Relaxed structures: MgAl2O4

In MgAl2O4, one O atom in 32 was replaced by P, S or Se. All runs used one cell of 56 atoms, in which the atoms and the lattice relaxed.

P substituting for O in MgAl2O4 (Fd-3m), 1 in 32, spin-polarized, relaxed in r2SCAN:
{"group": "R3m", "cell": {"a": 11.523, "c": 14.153}, "sites": [["Al", "3a", 0, 0, 0.8729], ["Al", "9b", 0.0877, 0.1754, 0.034], ["Al", "9b", 0.166, 0.083, 0.7091], ["Al", "9b", 0.1679, 0.3358, 0.2067], ["Al", "18c", 0.0035, 0.2532, 0.374], ["Mg", "3a", 0, 0, 0.3069], ["Mg", "3a", 0, 0, 0.5082], ["Mg", "9b", 0.0003, 0.5001, 0.2479], ["Mg", "9b", 0.1699, 0.3399, 0.8303], ["O", "3a", 0, 0, 0.6421], ["O", "9b", 0.0749, 0.1498, 0.7871], ["O", "9b", 0.0969, 0.1937, 0.2991], ["O", "9b", 0.1489, 0.0744, 0.9596], ["O", "9b", 0.1684, 0.3367, 0.4442], ["O", "9b", 0.1685, 0.337, 0.969], ["O", "9b", 0.1775, 0.0888, 0.4489], ["O", "18c", 0.0218, 0.2675, 0.118], ["O", "18c", 0.0946, 0.4107, 0.2945], ["P", "3a", 0, 0, 0.1425]]}

P substituting for O in MgAl2O4 (Fd-3m), 1 in 32, spin-polarized, relaxed in PBEsol:
{"group": "R3m", "cell": {"a": 11.547, "c": 14.191}, "sites": [["Al", "3a", 0, 0, 0.8729], ["Al", "9b", 0.0875, 0.175, 0.0342], ["Al", "9b", 0.1661, 0.0831, 0.7092], ["Al", "9b", 0.1678, 0.3356, 0.2066], ["Al", "18c", 0.0034, 0.2531, 0.3739], ["Mg", "3a", 0, 0, 0.3077], ["Mg", "3a", 0, 0, 0.5085], ["Mg", "9b", 0.0002, 0.5001, 0.2479], ["Mg", "9b", 0.17, 0.3401, 0.8305], ["O", "3a", 0, 0, 0.6422], ["O", "9b", 0.075, 0.15, 0.7871], ["O", "9b", 0.0968, 0.1935, 0.2987], ["O", "9b", 0.1489, 0.0744, 0.9597], ["O", "9b", 0.1683, 0.3365, 0.4442], ["O", "9b", 0.1685, 0.337, 0.969], ["O", "9b", 0.1774, 0.0887, 0.4487], ["O", "18c", 0.0216, 0.2672, 0.1181], ["O", "18c", 0.0946, 0.4107, 0.2944], ["P", "3a", 0, 0, 0.1431]]}

S substituting for O in MgAl2O4 (Fd-3m), 1 in 32, relaxed in r2SCAN:
{"group": "R3m", "cell": {"a": 11.525, "c": 14.092}, "sites": [["Al", "3a", 0, 0, 0.8744], ["Al", "9b", 0.0883, 0.1766, 0.036], ["Al", "9b", 0.166, 0.083, 0.7093], ["Al", "9b", 0.1683, 0.3367, 0.2067], ["Al", "18c", 0.0034, 0.2527, 0.3741], ["Mg", "3a", 0, 0, 0.298], ["Mg", "3a", 0, 0, 0.5068], ["Mg", "9b", 0.1668, 0.3336, 0.582], ["Mg", "9b", 0.1696, 0.3391, 0.8299], ["O", "3a", 0, 0, 0.6418], ["O", "9b", 0.0747, 0.1494, 0.7877], ["O", "9b", 0.0962, 0.1925, 0.2979], ["O", "9b", 0.1486, 0.0743, 0.9616], ["O", "9b", 0.168, 0.3361, 0.4444], ["O", "9b", 0.1687, 0.3373, 0.9689], ["O", "9b", 0.1784, 0.0892, 0.4495], ["O", "18c", 0.0217, 0.2673, 0.118], ["O", "18c", 0.0945, 0.4105, 0.2948], ["S", "3a", 0, 0, 0.1357]]}

S substituting for O in MgAl2O4 (Fd-3m), 1 in 32, relaxed in PBEsol:
{"group": "R3m", "cell": {"a": 11.551, "c": 14.128}, "sites": [["Al", "3a", 0, 0, 0.8744], ["Al", "9b", 0.0882, 0.1763, 0.0361], ["Al", "9b", 0.1661, 0.083, 0.7094], ["Al", "9b", 0.1683, 0.3366, 0.2066], ["Al", "18c", 0.0033, 0.2527, 0.374], ["Mg", "3a", 0, 0, 0.2987], ["Mg", "3a", 0, 0, 0.507], ["Mg", "9b", 0.1669, 0.3337, 0.582], ["Mg", "9b", 0.1697, 0.3393, 0.83], ["O", "3a", 0, 0, 0.6419], ["O", "9b", 0.0748, 0.1496, 0.7878], ["O", "9b", 0.0962, 0.1924, 0.2976], ["O", "9b", 0.1486, 0.0743, 0.9617], ["O", "9b", 0.168, 0.3359, 0.4444], ["O", "9b", 0.1687, 0.3374, 0.9689], ["O", "9b", 0.1782, 0.0891, 0.4494], ["O", "18c", 0.0216, 0.2671, 0.118], ["O", "18c", 0.0945, 0.4105, 0.2948], ["S", "3a", 0, 0, 0.1361]]}

S substituting for O in MgAl2O4 (Fd-3m), 1 in 32, relaxed in HSE06:
{"group": "R3m", "cell": {"a": 11.512, "c": 14.08}, "sites": [["Al", "3a", 0, 0, 0.8744], ["Al", "9b", 0.0883, 0.1767, 0.0359], ["Al", "9b", 0.166, 0.083, 0.7093], ["Al", "9b", 0.1683, 0.3366, 0.2067], ["Al", "18c", 0.0033, 0.2526, 0.3742], ["Mg", "3a", 0, 0, 0.2977], ["Mg", "3a", 0, 0, 0.5067], ["Mg", "9b", 0.1668, 0.3336, 0.582], ["Mg", "9b", 0.1695, 0.3391, 0.83], ["O", "3a", 0, 0, 0.6417], ["O", "9b", 0.0747, 0.1494, 0.7876], ["O", "9b", 0.0962, 0.1924, 0.298], ["O", "9b", 0.1486, 0.0743, 0.9616], ["O", "9b", 0.168, 0.336, 0.4443], ["O", "9b", 0.1687, 0.3374, 0.9689], ["O", "9b", 0.1786, 0.0893, 0.4496], ["O", "18c", 0.0217, 0.2672, 0.118], ["O", "18c", 0.0945, 0.4103, 0.2948], ["S", "3a", 0, 0, 0.1355]]}

Se substituting for O in MgAl2O4 (Fd-3m), 1 in 32, relaxed in r2SCAN:
{"group": "R3m", "cell": {"a": 11.543, "c": 14.122}, "sites": [["Al", "3a", 0, 0, 0.8742], ["Al", "9b", 0.0891, 0.1782, 0.0346], ["Al", "9b", 0.1659, 0.083, 0.7097], ["Al", "9b", 0.1686, 0.3372, 0.2063], ["Al", "18c", 0.0042, 0.2532, 0.3735], ["Mg", "3a", 0, 0, 0.3124], ["Mg", "3a", 0, 0, 0.5095], ["Mg", "9b", 0.1669, 0.3338, 0.5814], ["Mg", "9b", 0.1704, 0.3408, 0.8293], ["O", "3a", 0, 0, 0.643], ["O", "9b", 0.0749, 0.1497, 0.7879], ["O", "9b", 0.0969, 0.1937, 0.2983], ["O", "9b", 0.1487, 0.0743, 0.9613], ["O", "9b", 0.1684, 0.3367, 0.4441], ["O", "9b", 0.1689, 0.3378, 0.9682], ["O", "9b", 0.1756, 0.0878, 0.4477], ["O", "18c", 0.0228, 0.2696, 0.1175], ["O", "18c", 0.0952, 0.4113, 0.2943], ["Se", "3a", 0, 0, 0.1429]]}

Se substituting for O in MgAl2O4 (Fd-3m), 1 in 32, relaxed in PBEsol:
{"group": "R3m", "cell": {"a": 11.567, "c": 14.159}, "sites": [["Al", "3a", 0, 0, 0.8742], ["Al", "9b", 0.0889, 0.1778, 0.0348], ["Al", "9b", 0.166, 0.083, 0.7098], ["Al", "9b", 0.1685, 0.3371, 0.2062], ["Al", "18c", 0.0041, 0.2532, 0.3733], ["Mg", "3a", 0, 0, 0.3135], ["Mg", "3a", 0, 0, 0.5099], ["Mg", "9b", 0.1669, 0.3339, 0.5814], ["Mg", "9b", 0.1705, 0.341, 0.8294], ["O", "3a", 0, 0, 0.6433], ["O", "9b", 0.075, 0.1499, 0.788], ["O", "9b", 0.0967, 0.1935, 0.2978], ["O", "9b", 0.1487, 0.0743, 0.9614], ["O", "9b", 0.1683, 0.3365, 0.444], ["O", "9b", 0.1689, 0.3379, 0.9682], ["O", "9b", 0.1753, 0.0877, 0.4475], ["O", "18c", 0.0226, 0.2694, 0.1175], ["O", "18c", 0.0952, 0.4113, 0.2942], ["Se", "3a", 0, 0, 0.1436]]}

Se substituting for O in MgAl2O4 (Fd-3m), 1 in 32, relaxed in HSE06:
{"group": "R3m", "cell": {"a": 11.53, "c": 14.11}, "sites": [["Al", "3a", 0, 0, 0.8742], ["Al", "9b", 0.0891, 0.1782, 0.0346], ["Al", "9b", 0.1659, 0.083, 0.7096], ["Al", "9b", 0.1685, 0.337, 0.2063], ["Al", "18c", 0.0042, 0.2532, 0.3736], ["Mg", "3a", 0, 0, 0.3123], ["Mg", "3a", 0, 0, 0.5094], ["Mg", "9b", 0.1669, 0.3337, 0.5814], ["Mg", "9b", 0.1704, 0.3407, 0.8293], ["O", "3a", 0, 0, 0.643], ["O", "9b", 0.0748, 0.1497, 0.7878], ["O", "9b", 0.0968, 0.1936, 0.2983], ["O", "9b", 0.1486, 0.0743, 0.9613], ["O", "9b", 0.1684, 0.3367, 0.444], ["O", "9b", 0.1689, 0.3379, 0.9682], ["O", "9b", 0.1758, 0.0879, 0.4478], ["O", "18c", 0.0227, 0.2695, 0.1175], ["O", "18c", 0.0951, 0.4112, 0.2943], ["Se", "3a", 0, 0, 0.1427]]}
